Relaxed structures from a DFT study of interstitial Pt in SiO2 (P3221)

They can include metastable forms and reference structures, such as a clean host or a free molecule. Learned potentials proposed many of the starting structures, and made any amorphous part.

A periodic cell (O108PtSi54, charge -2), relaxed in r2SCAN:
163
Lattice="7.3794 -4.2605 -10.8317 0 8.521 -10.8317 7.3794 4.2605 10.8317" pbc="T T T"
O 8.7 5.377 -17.337
O 5.709 3.612 -16.901
Si 6.245 2.24 -16.253
O 7.709 2.468 -15.626
O 7.679 6.063 -15.028
Si 8.705 1.979 -14.447
Si 11.157 6.275 -14.448
Si 6.232 6.367 -14.383
O 8.156 0.618 -13.782
O 10.655 4.881 -13.806
O 5.676 5.005 -13.709
O 8.761 3.135 -13.318
O 11.228 7.375 -13.264
O 6.322 7.542 -13.288
Si 9.686 4.283 -12.66
Si 7.21 -0.02 -12.633
Si 4.765 4.227 -12.633
O 6.259 1.123 -12.006
O 8.76 5.451 -12.046
O 3.69 5.185 -11.936
O 2.997 7.564 -11.576
O 8.103 -0.631 -11.45
O 5.73 3.611 -11.494
O 10.582 3.66 -11.474
O 13.112 7.927 -11.49
O 8.153 7.955 -11.473
Si 8.681 6.569 -10.873
Si 6.229 2.231 -10.834
Si 3.687 6.327 -10.804
Si 13.621 6.551 -10.823
Si 8.728 -1.954 -10.744
O 7.692 2.46 -10.204
O 5.191 6.431 -10.24
O 10.146 6.797 -10.223
O 5.22 1.751 -9.667
O 10.159 1.751 -9.703
O 7.71 6.005 -9.706
O 12.601 6.078 -9.66
O 7.672 -2.523 -9.639
O 2.745 5.939 -9.564
Si 6.219 -2.266 -9.017
Si 3.764 1.999 -9.018
Si 8.709 1.959 -9.046
Si 6.247 6.171 -9.049
Si 1.289 6.282 -8.971
Si 11.126 6.29 -9.045
O 8.154 0.598 -8.395
O 10.6 4.893 -8.44
O 8.172 9.123 -8.376
O 13.035 9.148 -8.369
O 5.83 4.798 -8.305
O 3.292 9.192 -8.273
O 6.269 -1.143 -7.854
O 3.862 3.117 -7.854
O 8.783 3.081 -7.883
O 6.278 7.344 -7.94
O 1.379 7.409 -7.829
O 11.181 7.379 -7.849
Si 9.714 4.236 -7.258
Si 7.207 8.481 -7.263
Si 7.226 -0.01 -7.222
Si 4.816 4.233 -7.18
Si 12.125 8.517 -7.197
Si 2.328 8.568 -7.185
O 6.292 1.147 -6.595
O 11.219 1.117 -6.599
O 8.752 5.343 -6.587
O 3.884 5.409 -6.587
O 13.646 5.364 -6.561
O 6.252 9.55 -6.543
O 11.207 9.634 -6.491
O 3.257 -0.624 -6.083
O 0.79 3.617 -6.063
O 10.702 3.652 -6.126
O 8.162 7.838 -6.114
O 8.136 -0.619 -6.042
O 5.696 3.612 -5.977
O 3.208 7.889 -5.995
Si 11.218 2.256 -5.486
Si 3.767 -1.976 -5.375
Si 8.674 -1.99 -5.386
Si 1.337 2.246 -5.407
Si 6.24 2.213 -5.377
Si 3.776 6.511 -5.406
Si 8.694 6.482 -5.442
O 12.69 2.501 -4.857
O 10.138 -1.752 -4.759
O 7.711 2.414 -4.759
O 2.802 2.493 -4.788
O 10.166 6.699 -4.81
O 5.237 6.756 -4.768
O 5.226 -1.719 -4.744
O 10.243 1.826 -4.281
O 2.78 5.963 -4.251
O 7.705 6.017 -4.254
O 5.237 10.325 -4.26
O 5.225 1.68 -4.245
O 12.641 6 -4.249
O 10.135 10.369 -4.194
Si 8.777 1.944 -3.627
Si 3.784 1.986 -3.588
Si 13.623 1.999 -3.64
Si 11.169 6.215 -3.638
Si 6.244 6.253 -3.606
Si 8.634 10.601 -3.636
O 8.425 0.47 -3.07
O 3.178 0.603 -3.008
O 13.063 0.63 -2.999
O 5.734 4.881 -2.962
O 10.667 4.854 -2.955
O 8.152 9.213 -2.961
O 8.834 3.09 -2.493
O 13.65 3.12 -2.477
O 3.859 3.151 -2.482
O 6.317 7.404 -2.469
O 11.258 7.351 -2.509
Si 7.348 0.157 -1.867
Si 2.251 0.02 -1.812
Si 12.153 0.016 -1.812
Si 9.708 4.235 -1.803
Si 4.815 4.252 -1.771
Si 7.24 8.546 -1.809
O 6.749 1.573 -1.511
O 11.218 1.147 -1.152
O 3.845 5.449 -1.229
O 8.78 5.403 -1.181
O 1.403 1.166 -1.075
O 6.3 9.67 -1.133
O 8.186 7.903 -0.669
O 10.624 3.643 -0.61
O 5.729 3.739 -0.578
Pt 4.543 0.668 -0.163
Si 11.136 2.253 0.029
Si 3.77 6.531 -0.04
Si 8.68 6.514 -0.011
Si 6.125 2.235 0.073
O 7.735 2.448 0.563
O 12.608 2.499 0.641
O 5.223 6.84 0.592
O 10.134 6.762 0.655
O 7.692 11.043 0.669
O 2.698 2.726 0.799
O 7.658 6.04 1.146
O 10.168 1.748 1.212
Si 3.925 1.988 1.718
O 5.534 2.463 1.716
Si 8.65 1.989 1.768
Si 6.182 6.273 1.772
O 10.609 4.883 2.448
O 5.588 4.957 2.412
O 8.118 9.16 2.472
O 3.626 3.094 3.039
O 8.748 3.099 2.958
O 6.275 7.381 2.951
Si 4.691 4.175 3.513
Si 9.672 4.237 3.599
Si 7.209 8.494 3.621
O 8.751 5.381 4.268
O 5.702 3.606 4.67
Si 6.205 2.244 5.343
O 7.684 2.478 5.957
O 7.732 6.026 6.617
O 8.584 3.267 8.287

A periodic cell (O108PtSi54, charge -1, atomic moments summing to 0.8 μB), relaxed in r2SCAN:
163
Lattice="7.3794 -4.2605 -10.8317 0 8.521 -10.8317 7.3794 4.2605 10.8317" pbc="T T T"
O 8.687 5.344 -17.416
O 5.68 3.644 -16.875
Si 6.228 2.263 -16.258
O 7.68 2.508 -15.607
O 7.687 6.048 -15.088
Si 6.223 6.27 -14.454
Si 11.101 6.296 -14.491
Si 8.681 2.004 -14.442
O 8.169 0.628 -13.795
O 5.722 4.879 -13.808
O 10.612 4.916 -13.812
O 11.092 7.468 -13.378
O 8.745 3.143 -13.295
O 6.276 7.383 -13.284
Si 4.754 4.285 -12.658
Si 9.685 4.28 -12.651
Si 7.237 0 -12.622
O 6.278 1.178 -12.042
O 8.761 5.43 -12.002
O 3.828 5.455 -12.049
O 3.269 7.99 -11.559
O 10.616 3.643 -11.494
O 5.657 3.66 -11.473
O 12.857 7.681 -11.47
O 8.157 7.94 -11.512
O 8.124 -0.575 -11.428
Si 6.211 2.272 -10.859
Si 3.726 6.6 -10.906
Si 8.651 6.556 -10.851
Si 11.129 2.261 -10.841
Si 13.428 6.334 -10.808
Pt 7.722 -3.928 -10.428
O 7.669 2.538 -10.217
O 5.164 6.824 -10.207
O 10.078 6.8 -10.147
O 2.693 6.059 -9.782
O 5.218 1.763 -9.688
O 10.116 1.776 -9.679
O 7.617 6.052 -9.72
O 12.468 5.861 -9.621
O 7.842 -1.942 -9.227
Si 6.169 6.299 -9.063
Si 6.257 -2.143 -8.952
Si 3.772 1.995 -9.02
Si 8.645 1.984 -9.046
Si 1.288 6.196 -9.019
Si 11.049 6.252 -8.979
O 8.087 0.621 -8.424
O 5.642 4.909 -8.444
O 10.502 4.881 -8.354
O 3.219 9.146 -8.401
O 8.162 9.143 -8.378
O 13.042 9.261 -8.296
O 6.271 7.394 -7.877
O 11.212 7.392 -7.853
O 6.039 -1.016 -7.763
O 3.861 3.094 -7.836
O 8.708 3.068 -7.843
O 1.376 7.301 -7.844
Si 2.28 8.511 -7.257
Si 7.153 0.025 -7.246
Si 9.627 4.209 -7.184
Si 4.764 4.288 -7.239
Si 7.219 8.523 -7.222
Si 12.119 8.556 -7.189
O 11.19 1.128 -6.575
O 6.349 1.268 -6.606
O 3.798 5.414 -6.608
O 13.708 5.422 -6.608
O 8.69 5.351 -6.547
O 11.128 9.629 -6.506
O 6.298 9.659 -6.549
O 3.217 -0.618 -6.058
O 8.11 -0.634 -6.113
O 5.76 3.76 -6.081
O 3.239 7.916 -6.084
O 8.154 7.875 -6.074
O 0.755 3.627 -5.984
O 10.61 3.614 -6.044
Si 8.648 -2.009 -5.473
Si 3.739 -1.986 -5.388
Si 1.313 2.235 -5.383
Si 11.151 2.234 -5.399
Si 6.302 2.376 -5.45
Si 3.752 6.533 -5.439
Si 8.68 6.501 -5.42
O 10.13 -1.784 -4.87
O 5.217 -1.769 -4.787
O 12.614 2.44 -4.761
O 2.783 2.47 -4.77
O 7.764 2.607 -4.803
O 5.226 6.731 -4.808
O 10.149 6.735 -4.801
O 5.315 1.865 -4.294
O 2.762 6.041 -4.261
O 12.602 5.995 -4.273
O 10.162 1.747 -4.215
O 7.7 6.014 -4.237
O 5.212 10.331 -4.238
O 10.13 10.327 -4.199
Si 3.845 1.978 -3.645
Si 8.693 2.028 -3.612
Si 13.623 1.964 -3.579
Si 6.227 6.239 -3.637
Si 11.15 6.254 -3.624
Si 8.676 10.634 -3.573
O 3.485 0.49 -3.13
O 8.1 0.654 -3.017
O 5.73 4.875 -2.958
O 10.621 4.885 -2.958
O 13.102 0.592 -2.898
O 8.133 9.275 -2.887
O 3.921 3.096 -2.484
O 13.679 3.13 -2.469
O 6.316 7.373 -2.501
O 11.207 7.399 -2.483
O 8.765 3.115 -2.42
Si 2.417 0.172 -1.925
Si 7.196 0.029 -1.831
Si 12.086 -0.02 -1.8
Si 4.786 4.251 -1.8
Si 9.701 4.261 -1.784
Si 7.214 8.507 -1.812
O 1.846 1.64 -1.629
O 6.268 1.165 -1.167
O 3.842 5.406 -1.175
O 11.229 1.156 -1.118
O 8.761 5.402 -1.142
O 6.152 9.51 -1.145
O 8.166 7.897 -0.659
O 5.714 3.665 -0.611
O 10.639 3.653 -0.623
Si 1.34 2.227 -0.085
Si 6.216 2.266 0.018
Si 11.188 2.285 0.041
Si 8.684 6.526 0.013
O 7.696 2.482 0.628
O 2.825 2.564 0.579
O 12.634 2.563 0.668
O 5.201 6.772 0.652
O 10.135 6.781 0.666
O 7.504 10.774 0.715
O 5.238 1.76 1.198
O 10.165 1.783 1.195
O 7.667 6.031 1.165
Si 3.734 2.011 1.769
Si 8.691 2.004 1.806
Si 6.208 6.264 1.81
O 5.679 4.882 2.443
O 10.612 4.874 2.437
O 8.262 9.051 2.5
O 3.818 3.102 2.971
O 8.726 3.132 2.964
O 6.297 7.376 2.982
Si 4.744 4.249 3.6
Si 9.677 4.266 3.606
Si 7.254 8.496 3.64
O 8.751 5.424 4.237
O 5.699 3.651 4.76
Si 6.222 2.281 5.422
O 7.679 2.536 6.057
O 7.683 5.952 6.582
O 8.759 3.308 8.334

A periodic cell (O108PtSi54, charge +1, atomic moments summing to 0.9 μB), relaxed in r2SCAN:
163
Lattice="7.3794 -4.2605 -10.8317 0 8.521 -10.8317 7.3794 4.2605 10.8317" pbc="T T T"
O 8.717 5.371 -17.47
O 5.716 3.666 -16.92
Si 6.24 2.283 -16.275
O 7.705 2.542 -15.653
O 7.687 6.006 -15.116
Si 8.685 2.022 -14.477
Si 11.13 6.237 -14.484
Si 6.238 6.255 -14.454
O 8.122 0.635 -13.881
O 5.717 4.864 -13.828
O 10.614 4.858 -13.83
O 8.746 3.111 -13.285
O 6.311 7.362 -13.278
O 11.17 7.37 -13.326
Si 7.223 0.05 -12.681
Si 4.779 4.265 -12.658
Si 9.687 4.258 -12.649
O 6.285 1.174 -12.017
O 3.851 5.435 -12.042
O 8.762 5.412 -12.01
O 8.242 -0.484 -11.528
O 5.696 3.667 -11.469
O 10.629 3.651 -11.483
O 13.052 7.764 -11.514
O 8.176 7.913 -11.473
O 3.23 7.913 -11.445
Si 3.807 6.523 -10.854
Si 6.228 2.283 -10.837
Si 8.7 6.526 -10.841
O 7.693 2.515 -10.206
O 5.255 6.772 -10.204
O 10.168 6.758 -10.207
Pt 0.444 8.529 -9.926
O 5.239 1.762 -9.669
O 10.155 1.772 -9.672
O 2.829 5.948 -9.686
O 7.71 6.025 -9.665
O 7.701 -2.222 -9.636
O 12.602 5.964 -9.626
Si 6.149 -2.099 -9
Si 3.78 1.998 -9.021
Si 8.695 2.019 -9.038
Si 1.401 6.087 -8.993
Si 6.25 6.266 -9.028
Si 11.133 6.264 -9.012
O 8.167 0.635 -8.395
O 5.715 4.884 -8.391
O 10.62 4.891 -8.36
O 3.236 9.13 -8.411
O 8.18 9.135 -8.384
O 13.062 9.291 -8.336
O 6.201 -0.993 -7.857
O 3.85 3.117 -7.857
O 8.756 3.121 -7.859
O 1.4 7.29 -7.881
O 6.3 7.386 -7.863
O 11.24 7.429 -7.9
Si 7.226 0.075 -7.208
Si 4.774 4.277 -7.226
Si 9.685 4.261 -7.203
Si 2.317 8.501 -7.24
Si 7.237 8.53 -7.219
Si 12.13 8.575 -7.205
O 6.315 1.224 -6.561
O 11.221 1.154 -6.573
O 3.812 5.425 -6.62
O 8.747 5.413 -6.587
O 13.702 5.43 -6.619
O 6.311 9.689 -6.586
O 11.17 9.677 -6.534
O 8.146 -0.636 -6.092
O 3.246 7.907 -6.069
O 3.234 -0.592 -6.031
O 0.74 3.631 -5.977
O 10.624 3.648 -6.038
O 5.691 3.701 -6.024
O 8.157 7.911 -6.042
Si 8.673 -2.024 -5.463
Si 3.752 -1.97 -5.378
Si 1.304 2.244 -5.381
Si 6.233 2.324 -5.384
Si 11.158 2.265 -5.399
Si 3.776 6.52 -5.43
Si 8.691 6.525 -5.418
O 10.144 -1.807 -4.841
O 5.228 -1.745 -4.773
O 2.771 2.495 -4.762
O 7.702 2.541 -4.765
O 5.243 6.731 -4.801
O 10.157 6.769 -4.792
O 12.619 2.492 -4.749
O 2.773 6.031 -4.264
O 7.706 5.988 -4.256
O 12.62 6.033 -4.28
O 5.227 10.272 -4.258
O 5.24 1.794 -4.221
O 10.157 1.759 -4.235
O 10.146 10.336 -4.188
Si 3.773 2.009 -3.593
Si 8.692 2.004 -3.606
Si 13.618 1.982 -3.584
Si 6.236 6.204 -3.637
Si 11.159 6.262 -3.629
Si 8.675 10.548 -3.567
O 3.239 0.625 -2.95
O 8.161 0.617 -2.982
O 5.695 4.827 -2.997
O 10.628 4.879 -2.989
O 13.095 0.6 -2.936
O 8.156 9.155 -2.942
O 6.315 7.307 -2.462
O 11.223 7.374 -2.456
O 3.81 3.107 -2.406
O 8.748 3.117 -2.438
O 13.7 3.098 -2.411
O 8.714 11.673 -2.39
Si 2.31 0.023 -1.784
Si 7.237 -0.002 -1.809
Si 12.126 -0.047 -1.822
Si 4.774 4.252 -1.798
Si 9.687 4.27 -1.823
Si 7.231 8.456 -1.821
O 6.3 1.143 -1.166
O 3.851 5.413 -1.169
O 8.758 5.412 -1.17
O 6.215 9.538 -1.183
O 11.23 1.101 -1.137
O 1.388 1.225 -1.134
O 10.619 3.639 -0.664
O 5.711 3.643 -0.631
O 8.164 7.896 -0.628
Si 6.249 2.261 0.001
Si 11.131 2.261 -0.019
Si 1.401 2.438 -0.03
Si 3.78 6.533 -0.006
Si 8.694 6.511 0.012
Si 6.15 10.631 -0.028
O 7.711 2.5 0.636
O 12.605 2.551 0.589
O 5.239 6.767 0.643
O 10.155 6.758 0.646
O 7.697 10.759 0.621
O 2.832 2.571 0.656
O 5.258 1.752 1.179
O 10.169 1.769 1.178
O 7.693 6.012 1.179
Si 3.81 2.001 1.828
Si 8.701 2.001 1.814
Si 6.227 6.244 1.811
O 5.696 4.859 2.441
O 10.63 4.879 2.456
O 8.241 9.005 2.498
O 3.85 3.092 3.012
O 8.762 3.117 2.98
O 6.281 7.352 2.992
Si 4.777 4.262 3.63
Si 9.687 4.271 3.621
Si 7.222 8.476 3.653
O 8.746 5.417 4.257
O 5.714 3.663 4.801
Si 6.237 2.271 5.424
O 7.686 2.518 6.087
O 7.704 5.984 6.626

A periodic cell (O108PtSi54, charge +3, atomic moments summing to 0.9 μB), relaxed in r2SCAN:
163
Lattice="7.3794 -4.2605 -10.8317 0 8.521 -10.8317 7.3794 4.2605 10.8317" pbc="T T T"
O 8.762 5.432 -17.45
O 5.721 3.664 -16.882
Si 6.258 2.275 -16.251
O 7.732 2.513 -15.638
O 7.717 6.024 -15.089
Si 8.727 2.008 -14.467
Si 11.163 6.206 -14.484
Si 6.262 6.252 -14.434
O 8.172 0.615 -13.847
O 10.652 4.843 -13.82
O 5.722 4.861 -13.825
O 8.782 3.097 -13.275
O 11.209 7.348 -13.31
O 6.311 7.352 -13.249
Si 7.253 0.06 -12.659
Si 4.827 4.225 -12.641
Si 9.718 4.245 -12.636
O 6.315 1.162 -11.992
O 3.888 5.367 -11.977
O 8.806 5.408 -11.992
O 3.481 7.891 -11.566
O 8.237 -0.521 -11.471
O 5.773 3.659 -11.462
O 10.688 3.655 -11.488
O 13.097 7.78 -11.513
O 8.207 7.911 -11.478
Si 8.809 -1.795 -10.763
Si 6.283 2.279 -10.811
Si 3.893 6.489 -10.834
Si 8.726 6.53 -10.831
Si 13.499 6.322 -10.744
O 7.758 2.49 -10.199
O 10.198 6.775 -10.189
O 5.3 6.769 -10.145
O 7.543 -2.713 -10.049
O 5.29 1.751 -9.652
O 2.751 6.131 -9.747
O 10.238 1.812 -9.643
O 7.759 6.042 -9.634
O 12.58 6.033 -9.511
Si 6.144 -2.297 -9.076
Si 3.818 1.978 -9.031
Si 8.767 2.022 -9.027
Si 1.337 6.291 -9.03
Si 6.306 6.263 -8.979
Si 11.07 6.266 -8.932
O 8.3 0.596 -8.426
O 5.744 4.869 -8.413
O 3.277 9.118 -8.379
O 8.176 9.13 -8.373
O 12.995 9.145 -8.385
O 10.601 4.855 -8.347
O 6.55 -1.205 -8.009
O 3.864 3.11 -7.877
O 1.34 7.446 -7.924
O 8.758 3.094 -7.82
O 6.335 7.369 -7.798
O 11.144 7.395 -7.78
Si 7.349 0.008 -7.269
Si 9.676 4.245 -7.167
Si 4.812 4.253 -7.249
Si 2.319 8.527 -7.21
Si 7.268 8.534 -7.178
Si 12.094 8.532 -7.147
O 6.345 1.119 -6.675
O 11.257 1.179 -6.553
O 3.865 5.393 -6.606
O 8.764 5.434 -6.58
O 13.691 5.439 -6.611
O 6.367 9.728 -6.556
O 11.175 9.667 -6.457
O 8.211 -0.599 -6.055
O 5.786 3.647 -6.114
O 0.806 3.68 -6.093
O 3.217 7.872 -6.055
O 3.249 -0.589 -6.037
O 10.614 3.652 -5.987
O 8.205 7.948 -5.999
Si 1.352 2.306 -5.452
Si 6.332 2.26 -5.516
Si 8.708 -1.994 -5.424
Si 11.162 2.271 -5.369
Si 3.797 6.499 -5.429
Si 8.731 6.539 -5.405
Si 3.778 -1.936 -5.342
O 7.801 2.449 -4.886
O 10.184 -1.789 -4.809
O 5.259 -1.731 -4.758
O 2.826 2.56 -4.841
O 5.263 6.766 -4.812
O 10.193 6.78 -4.77
O 12.632 2.492 -4.714
O 5.336 1.815 -4.319
O 2.811 5.995 -4.252
O 7.734 6.002 -4.253
O 12.654 6.005 -4.252
O 10.214 1.723 -4.178
O 5.274 10.301 -4.233
O 10.174 10.495 -4.065
Si 3.881 2.086 -3.727
Si 6.263 6.241 -3.656
Si 8.709 1.976 -3.634
Si 13.676 2.028 -3.6
Si 11.188 6.24 -3.614
Si 8.67 10.62 -3.532
O 3.391 0.632 -3.143
O 8.158 0.607 -2.988
O 5.707 4.872 -3.016
O 10.636 4.854 -3.003
O 13.21 0.615 -2.854
O 8.152 9.32 -2.781
O 3.87 3.093 -2.461
O 8.716 3.12 -2.492
O 6.353 7.367 -2.497
O 13.766 3.065 -2.361
O 11.264 7.337 -2.426
Si 2.667 0.042 -1.894
Si 12.072 -0.006 -1.864
Si 9.662 4.261 -1.859
Si 7.248 -0.008 -1.801
Si 4.801 4.272 -1.829
Si 7.238 8.461 -1.754
O 6.298 1.129 -1.157
O 3.851 5.392 -1.166
O 8.753 5.41 -1.192
O 11.213 1.095 -1.124
O 1.764 1.262 -1.103
O 6.191 9.499 -1.055
O 10.589 3.62 -0.694
O 5.735 3.652 -0.671
O 8.194 7.887 -0.603
Si 6.243 2.272 -0.017
Si 11.085 2.274 -0.005
Si 3.833 6.533 -0.015
Si 8.733 6.486 0.012
O 12.567 2.515 0.606
O 5.314 6.75 0.589
O 10.205 6.723 0.618
O 7.628 11.051 0.595
O 7.685 2.5 0.657
O 2.706 2.653 0.941
O 5.192 1.793 1.124
O 10.139 1.763 1.183
O 7.749 5.991 1.194
Si 8.675 2.002 1.83
Si 6.273 6.243 1.792
Si 3.843 2.012 1.945
O 5.717 4.877 2.449
O 10.666 4.855 2.445
O 8.135 9.179 2.376
O 6.314 7.384 2.943
O 8.759 3.12 2.993
O 3.957 3.058 3.148
Si 9.704 4.273 3.606
Si 7.225 8.54 3.585
Si 4.84 4.302 3.675
O 8.774 5.43 4.239
O 5.792 3.741 4.859
Si 6.266 2.316 5.438
O 7.7 2.601 6.146
O 7.759 6.064 6.598
O 8.716 3.367 8.497
Pt 7.537 4.404 10.027

A periodic cell (O48PtSi24, charge +2), relaxed in r2SCAN:
73
Lattice="-4.9196 -8.521 0 -9.8392 0 0 0 0 -10.8317" pbc="T T T"
Si -13.394 -6.199 -10.791
Si -8.434 -6.054 -10.817
Si -11.005 -2.05 -10.826
Pt -10.245 -8.057 -10.364
O -6.956 -6.007 -10.271
O -9.522 -1.774 -10.254
O -4.611 -2.229 -10.163
O -12.041 -5.622 -10.073
O -7.152 -2.787 -9.737
O -4.545 -6.737 -9.638
O -2.081 -2.599 -9.612
O -9.483 -6.362 -9.514
Si -8.555 -2.317 -9.084
Si -6.015 -6.517 -9.02
Si -11.081 -6.138 -8.913
Si -3.538 -2.432 -8.947
O -11.473 -7.745 -8.618
O -6.62 -7.885 -8.432
O -9.19 -3.596 -8.343
O -3.94 -3.762 -8.145
O -8.303 -1.118 -8.041
O -3.575 -1.133 -7.978
O -6.012 -5.37 -7.897
O -11.027 -5.288 -7.594
Si -12.359 -8.493 -7.351
Si -7.602 -8.489 -7.284
Si -5.06 -4.323 -7.114
Si -10.009 -4.128 -7.052
O -13.283 -7.354 -6.706
O -8.585 -7.324 -6.734
O -5.977 -3.111 -6.582
O -10.913 -2.983 -6.413
O -6.425 -0.555 -6.261
O -1.79 -0.513 -6.051
O -9.016 -4.809 -5.995
O -4.299 -5.031 -5.884
Si -8.571 -6.279 -5.489
Si -6.03 -1.929 -5.486
Si -13.526 -6.431 -5.379
Si -1.185 -1.81 -5.31
O -7.086 -6.175 -4.888
O -4.593 -1.698 -4.797
O -9.56 -1.502 -4.705
O -12.116 -6.191 -4.648
O -4.711 -7.121 -4.317
O -9.565 -6.797 -4.326
O -7.103 -2.319 -4.347
O -2.142 -2.287 -4.099
Si -6.143 -6.689 -3.697
Si -10.977 -6.591 -3.592
Si -3.666 -2.219 -3.586
Si -8.534 -2.149 -3.638
O -4.139 -3.667 -3.067
O -9.101 -3.561 -3.096
O -6.869 -7.88 -2.864
O -11.339 -7.984 -2.837
O -5.964 -5.523 -2.61
O -10.87 -5.432 -2.467
O -8.381 -1.179 -2.333
O -3.768 -1.185 -2.317
Si -5.062 -4.381 -1.966
Si -9.984 -4.21 -1.919
Si -7.397 -0.08 -1.73
Si -2.771 -0.09 -1.709
O -6.089 -3.326 -1.29
O -10.931 -3.138 -1.185
O -13.076 -7.452 -0.922
O -8.705 -7.496 -0.863
O -4.147 -4.971 -0.78
O -8.933 -4.804 -0.799
O -6.423 -0.867 -0.584
O -1.797 -0.674 -0.578
Si -6.059 -2.399 -0.001

A periodic cell (O108PtSi54, charge +2), relaxed in r2SCAN:
163
Lattice="7.3794 -4.2605 -10.8317 0 8.521 -10.8317 7.3794 4.2605 10.8317" pbc="T T T"
O 8.87 5.463 -17.534
O 5.669 3.649 -16.893
Si 6.203 2.256 -16.283
O 7.667 2.523 -15.663
O 7.687 6.003 -15.156
Si 8.681 2.034 -14.506
Si 6.227 6.208 -14.494
Si 11.146 6.249 -14.448
O 8.191 0.626 -13.88
O 5.707 4.807 -13.891
O 10.617 4.856 -13.835
O 8.727 3.12 -13.31
O 6.256 7.293 -13.258
O 11.184 7.355 -13.269
Si 7.249 0 -12.723
Si 4.805 4.12 -12.744
Si 9.682 4.246 -12.665
O 3.782 5.206 -12.108
O 6.33 1.119 -12.027
O 8.756 5.405 -12.02
O 8.201 -0.665 -11.602
O 5.747 3.606 -11.543
O 10.611 3.619 -11.5
O 3.395 7.661 -11.482
O 13.071 7.88 -11.464
O 8.082 7.854 -11.39
Si 6.26 2.234 -10.863
Si 8.716 -1.929 -10.789
Si 3.796 6.155 -10.844
Si 8.712 6.468 -10.81
O 7.713 2.485 -10.216
O 5.251 6.391 -10.201
O 10.176 6.735 -10.21
O 10.167 1.749 -9.657
O 5.238 1.761 -9.704
O 2.737 5.815 -9.712
O 12.62 5.981 -9.656
O 7.732 -2.428 -9.619
O 7.758 5.942 -9.616
Si 1.296 6.178 -9.068
Si 6.235 -2.242 -9.02
Si 3.785 1.996 -9.045
Si 8.697 1.989 -9.034
Si 6.303 6.14 -8.969
Si 11.161 6.238 -9.02
O 3.284 9.264 -8.624
O 8.152 0.601 -8.413
O 10.625 4.867 -8.358
O 13.099 9.149 -8.389
O 8.146 9.159 -8.422
O 5.853 4.803 -8.218
O 1.493 7.409 -8.03
O 6.264 7.428 -7.976
O 6.261 -1.128 -7.851
O 3.858 3.117 -7.882
O 8.75 3.093 -7.857
O 11.208 7.389 -7.888
Si 2.371 8.547 -7.346
Si 7.216 0.014 -7.233
Si 4.768 4.228 -7.164
Si 9.65 4.264 -7.216
Si 7.211 8.541 -7.249
Si 12.135 8.534 -7.24
O 6.298 1.171 -6.586
O 3.83 5.43 -6.636
O 8.676 5.418 -6.646
O 13.648 5.413 -6.626
O 6.306 9.718 -6.604
O 11.194 9.684 -6.605
O 11.185 1.226 -6.519
O 3.377 7.964 -6.247
O 8.165 -0.61 -6.078
O 8.128 7.9 -6.09
O 3.229 -0.6 -6.046
O 0.747 3.641 -6.001
O 10.514 3.687 -5.971
O 5.574 3.61 -5.916
Si 8.713 -1.992 -5.466
Si 8.665 6.513 -5.457
Si 3.8 6.58 -5.501
Si 3.758 -1.992 -5.428
Si 1.274 2.237 -5.402
Si 6.186 2.227 -5.373
Si 11.06 2.315 -5.329
O 5.257 6.811 -4.856
O 5.223 -1.755 -4.79
O 10.151 -1.761 -4.787
O 10.145 6.705 -4.845
O 2.718 2.432 -4.702
O 7.632 2.501 -4.722
O 12.535 2.524 -4.728
O 12.605 5.94 -4.302
O 7.686 6.021 -4.269
O 2.766 6.153 -4.341
O 5.229 10.287 -4.259
O 5.21 1.646 -4.215
O 10.066 1.751 -4.173
O 10.155 10.283 -4.241
Si 11.132 6.152 -3.69
Si 6.217 6.277 -3.667
Si 3.761 1.939 -3.582
Si 13.566 1.973 -3.618
Si 8.697 10.483 -3.59
Si 8.61 2.029 -3.536
O 5.628 4.891 -3.08
O 13.054 0.599 -2.953
O 10.578 4.785 -3.037
O 8.157 9.1 -2.974
O 3.296 0.551 -2.881
O 7.979 0.719 -2.809
O 13.68 3.112 -2.486
O 11.238 7.235 -2.5
O 6.273 7.347 -2.46
O 3.863 3.055 -2.41
O 8.674 3.133 -2.365
O 8.791 11.562 -2.359
Si 4.762 4.28 -1.878
Si 2.355 -0.086 -1.756
Si 12.124 -0.025 -1.79
Si 9.683 4.259 -1.797
Si 7.202 8.495 -1.812
Si 7.148 -0.1 -1.725
O 8.777 5.424 -1.16
O 6.257 9.645 -1.198
O 11.19 1.121 -1.145
O 3.845 5.369 -1.147
O 1.605 1.047 -0.913
O 6.072 0.981 -0.886
O 5.823 3.677 -0.776
O 10.635 3.638 -0.647
O 8.126 7.902 -0.623
Si 11.186 2.264 -0.006
Si 6.345 2.419 0.009
Si 3.77 6.517 -0.003
Si 8.681 6.527 0.015
Si 6.208 10.744 -0.015
Pt 4.495 0.464 0.414
O 7.81 2.495 0.575
O 12.663 2.498 0.597
O 5.236 6.752 0.629
O 10.142 6.779 0.647
O 7.692 10.952 0.6
O 2.734 2.85 0.731
O 10.225 1.769 1.206
O 7.678 5.99 1.173
O 5.3 2.086 1.311
Si 8.767 1.999 1.824
Si 6.219 6.254 1.81
Si 3.696 2.335 1.885
O 10.645 4.872 2.431
O 5.647 4.874 2.459
O 8.165 9.115 2.496
O 8.752 3.136 2.959
O 6.287 7.347 2.993
O 3.782 3.195 3.19
Si 9.7 4.282 3.602
Si 7.208 8.5 3.641
Si 4.786 4.367 3.734
O 8.763 5.436 4.218
O 5.745 3.709 4.842
Si 6.25 2.286 5.436
O 7.7 2.52 6.102
O 7.629 5.944 6.55
